Relaxed structures: Ga2PAs

The amount of Si in Ga2PAs was varied, by putting it in place of one As atom (site 2 of 2) in cells of 32 and 16 atoms. In each cell the atoms and the lattice relaxed.

Si substituting for As (site 2 of 2) in Ga2PAs (Cm), 12.5% Si, relaxed in r2SCAN (VASP):
32
Lattice="3.1605 -3.8853 -6.0284 3.1605 3.8853 -6.0284 11.4557 -3.8853 6.0307" pbc="T T T"
Ga 8.157 0.063 -8.47
Ga 11.515 -1.943 -8
Ga 4.212 -0.008 -8.007
P 6.35 -0.012 -6.933
Ga 13.842 -3.888 -5.586
Ga 6.502 -1.943 -5.552
Ga 6.518 1.943 -5.599
Ga 9.955 -3.885 -5.05
Ga 9.955 0 -5.05
Ga 2.709 -1.943 -5.044
As 15.975 -3.873 -4.412
As 8.666 -1.943 -4.412
As 12.097 -3.886 -3.889
Si 4.785 -1.943 -3.92
As 4.782 1.943 -3.88
Ga 12.304 -5.828 -2.447
Ga 12.305 -1.943 -2.444
Ga 4.996 -0.063 -2.441
Ga 8.355 -1.943 -1.978
Ga 1.052 0.008 -1.978
P 14.422 -5.828 -1.369
P 7.12 -3.888 -1.356
P 14.438 -1.943 -1.367
P 7.12 0.003 -1.356
P 10.493 -5.828 -0.905
P 10.492 -1.943 -0.907
P 3.189 0.012 -0.905
Ga 10.681 -3.883 0.442
Ga 14.101 -1.943 0.971
As 12.815 -3.897 1.616
As 5.497 -1.943 1.622
As 8.936 -3.885 2.14

Si substituting for As (site 2 of 2) in Ga2PAs (Cm), 12.5% Si, relaxed in PBEsol (VASP):
32
Lattice="3.1548 -3.8757 -6.0198 3.1548 3.8757 -6.0198 11.4273 -3.8757 6.018" pbc="T T T"
Ga 8.144 0.065 -8.456
Ga 11.491 -1.938 -7.992
Ga 4.206 -0.007 -7.995
P 6.338 -0.013 -6.927
Ga 13.807 -3.879 -5.586
Ga 6.497 1.938 -5.596
Ga 6.481 -1.938 -5.55
Ga 9.934 -3.875 -5.047
Ga 2.705 -1.938 -5.037
Ga 9.934 0 -5.047
As 15.936 -3.863 -4.41
As 8.642 -1.938 -4.41
As 12.07 -3.876 -3.884
Si 4.776 -1.938 -3.913
As 4.774 1.938 -3.87
Ga 12.28 -5.814 -2.441
Ga 12.281 -1.938 -2.437
Ga 4.989 -0.065 -2.436
Ga 8.335 -1.938 -1.979
Ga 1.052 0.007 -1.975
P 14.392 -5.814 -1.367
P 7.106 -3.879 -1.355
P 14.409 -1.938 -1.366
P 7.106 0.003 -1.355
P 10.469 -5.814 -0.91
P 10.467 -1.938 -0.911
P 3.183 0.013 -0.907
Ga 10.652 -3.873 0.434
Ga 14.07 -1.938 0.966
As 12.781 -3.889 1.61
As 5.479 -1.938 1.616
As 8.916 -3.875 2.136

Si substituting for As (site 2 of 2) in Ga2PAs (Cm), 25% Si, relaxed in r2SCAN (VASP):
16
Lattice="7.3111 1.9308 0.0253 4.1685 -1.9277 6.0395 3.1476 -3.8834 -6.0276" pbc="T T T"
As 8.654 -1.937 -4.4
Si 4.771 -1.935 -3.905
Ga 5.005 -3.827 -2.443
Ga 8.365 -1.947 -1.956
P 7.112 -3.883 -1.35
P 7.128 -0.003 -1.334
P 10.499 -1.953 -0.882
P 3.188 0.008 -0.904
Ga 3.359 -1.938 0.436
Ga 10.664 -3.888 0.495
Ga 6.863 -3.866 1.005
Ga 6.797 -0.003 1
As 5.496 -1.949 1.625
As 8.935 -0.004 2.176
Ga 9.178 -1.995 3.614
Ga 5.218 -1.924 4.064

Si substituting for As (site 2 of 2) in Ga2PAs (Cm), 25% Si, relaxed in PBEsol (VASP):
16
Lattice="7.2945 1.9256 0.0255 4.1592 -1.9226 6.0277 3.1404 -3.8731 -6.0157" pbc="T T T"
As 8.631 -1.929 -4.392
Si 4.762 -1.931 -3.897
Ga 4.995 -3.817 -2.438
Ga 8.345 -1.941 -1.951
P 7.095 -3.871 -1.346
P 7.113 -0.003 -1.328
P 10.476 -1.948 -0.883
P 3.18 0.01 -0.905
Ga 3.348 -1.932 0.429
Ga 10.637 -3.876 0.491
Ga 6.85 -3.855 1.001
Ga 6.784 -0.003 1.001
As 5.48 -1.945 1.621
As 8.918 -0.008 2.177
Ga 9.16 -1.996 3.611
Ga 5.205 -1.917 4.057
